Relaxed structures: CoPt2NiSi4

The amount of Ag in strained CoPt2NiSi4 was varied, by putting it in place of one Pt atom (next to 2 Co, 2 Pt and 6 Si) in cells of 32 and 16 atoms. In each cell the atoms and the lattice normal to the strained plane relaxed.

CoPt2NiSi4 (Pm), under +0.5% of biaxial strain in the (001) plane (on the ordered crystal's own axes), relaxed in PBE (VASP):
{"group": "Pm", "cell": {"a": 5.4, "b": 3.445, "c": 5.88, "beta": 90.16}, "sites": [["Co", "1b", 0.4966, 0.5, 0.6999], ["Ni", "1b", 0.9945, 0.5, 0.8006], ["Pt", "1a", 0.4986, 0, 0.3162], ["Pt", "1a", 0.9977, 0, 0.182], ["Si", "1a", 0.1918, 0, 0.607], ["Si", "1a", 0.6745, 0, 0.897], ["Si", "1b", 0.3265, 0.5, 0.057], ["Si", "1b", 0.8197, 0.5, 0.4403]]}

Ag substituting for Pt (next to 2 Co, 2 Pt and 6 Si) in CoPt2NiSi4 (Pm), under +0.5% of biaxial strain in the (001) plane (on the ordered crystal's own axes), 12.5% Ag, relaxed in PBE (VASP):
32
Lattice="0 -5.3921 -5.9092 0 5.4084 -5.8953 6.8896 5.4003 0.007" pbc="T T T"
Pt 0 -0.03 -10.717
Pt 3.516 2.702 -9.943
Si 1.77 -0.908 -9.196
Si 5.12 4.493 -9.189
Si 0 1.045 -8.229
Si 3.455 1.069 -8.216
Co 1.732 2.691 -7.692
Co 5.208 2.695 -7.655
Ni 1.724 -0.041 -7.085
Ni 5.135 -0.021 -7.061
Ni 1.755 5.379 -7.054
Ni 5.166 5.36 -7.078
Si 0 3.705 -6.575
Si 3.433 -1.758 -6.526
Si 0 -1.744 -6.477
Si 3.457 3.642 -6.52
Si 1.739 1.734 -5.622
Si 5.15 7.134 -5.615
Si 1.735 -3.629 -5.548
Si 5.155 1.772 -5.541
Pt 0 0.034 -4.823
Pt 3.425 -0.013 -4.845
Pt 3.465 5.387 -4.838
Pt 0 -2.698 -4.041
Ag 0 2.708 -3.975
Pt 3.373 2.694 -4.041
Si 1.729 -0.969 -3.302
Si 5.161 4.431 -3.295
Si 3.434 1.061 -2.314
Si 0 0.969 -2.245
Co 1.682 2.687 -1.753
Co 5.157 2.683 -1.79

Ag substituting for Pt (next to 2 Co, 2 Pt and 6 Si) in CoPt2NiSi4 (Pm), under +0.5% of biaxial strain in the (001) plane (on the ordered crystal's own axes), 25% Ag, relaxed in PBE (VASP):
16
Lattice="3.4448 -5.4003 -0.0154 3.4448 5.4003 0.0154 -3.4448 0.001 5.9213" pbc="T T T"
Si 1.684 1.725 0.304
Si 5.205 1.725 0.304
Pt 0 -0.062 1.083
Pt 3.445 0.033 1.057
Pt 3.445 -2.705 1.842
Ag 3.445 2.699 1.94
Si 1.782 -0.918 2.619
Si 1.663 4.482 2.635
Si 0 1.051 3.582
Si 3.445 0.992 3.687
Co 1.713 -2.716 4.128
Co 1.732 2.685 4.144
Ni -1.696 -0.052 4.754
Ni 1.696 -0.052 4.754
Si 0 -1.747 5.3
Si 0 3.67 5.267
